Relaxed structures: SrPd2SnP

In SrPd2SnP, a fraction x of the P atoms was replaced by As. Every composition used one cell of 15 atoms with 3 of these sites, and the atoms and the lattice relaxed.

SrPd2SnP (Fmm2), relaxed in r2SCAN (VASP):
{"group": "Fmm2", "cell": {"a": 6.304, "b": 6.314, "c": 10.374}, "sites": [["P", "4a", 0, 0, 0.3652], ["Pd", "8b", 0.25, 0.25, 0.2636], ["Sn", "4a", 0, 0, 0.6214], ["Sr", "4a", 0, 0, 0.9954]]}

SrPd2SnP (Fmm2), relaxed in PBEsol (VASP):
{"group": "Fmm2", "cell": {"a": 6.247, "b": 6.254, "c": 10.278}, "sites": [["P", "4a", 0, 0, 0.3635], ["Pd", "8b", 0.25, 0.25, 0.2645], ["Sn", "4a", 0, 0, 0.6205], ["Sr", "4a", 0, 0, 0.9962]]}

Sr3Pd6Sn3AsP2 (Fmm2), relaxed in PBEsol (VASP):
{"group": "Fmm2", "cell": {"a": 6.306, "b": 18.97, "c": 10.29}, "sites": [["As", "4a", 0, 0, 0.3612], ["P", "8c", 0, 0.1699, 0.8651], ["Pd", "8b", 0.25, 0.25, 0.2647], ["Pd", "16e", 0.2389, 0.0902, 0.7619], ["Sn", "4a", 0, 0, 0.6292], ["Sn", "8c", 0, 0.1675, 0.1205], ["Sr", "4a", 0, 0, 0.9954], ["Sr", "8c", 0, 0.1663, 0.4967]]}

Sr3Pd6Sn3As2P (Fmm2), relaxed in PBEsol (VASP):
{"group": "Fmm2", "cell": {"a": 6.352, "b": 19.076, "c": 10.347}, "sites": [["As", "8c", 0, 0.1641, 0.47], ["P", "4a", 0, 0, 0.9657], ["Pd", "8b", 0.25, 0.25, 0.0741], ["Pd", "16e", 0.2381, 0.0785, 0.0712], ["Sn", "4a", 0, 0, 0.7104], ["Sn", "8c", 0, 0.1663, 0.2067], ["Sr", "4a", 0, 0, 0.3369], ["Sr", "8c", 0, 0.1665, 0.8365]]}

SrPd2SnAs (Fmm2), relaxed in r2SCAN (VASP):
{"group": "Fmm2", "cell": {"a": 6.411, "b": 6.442, "c": 10.561}, "sites": [["As", "4a", 0, 0, 0.6317], ["Pd", "8b", 0.25, 0.25, 0.2416], ["Sn", "4a", 0, 0, 0.3723], ["Sr", "4a", 0, 0, 0.0038]]}

SrPd2SnAs (Fmm2), relaxed in PBEsol (VASP):
{"group": "Fmm2", "cell": {"a": 6.364, "b": 6.394, "c": 10.45}, "sites": [["As", "4a", 0, 0, 0.3666], ["Pd", "8b", 0.25, 0.25, 0.2592], ["Sn", "4a", 0, 0, 0.6272], ["Sr", "4a", 0, 0, 0.9969]]}
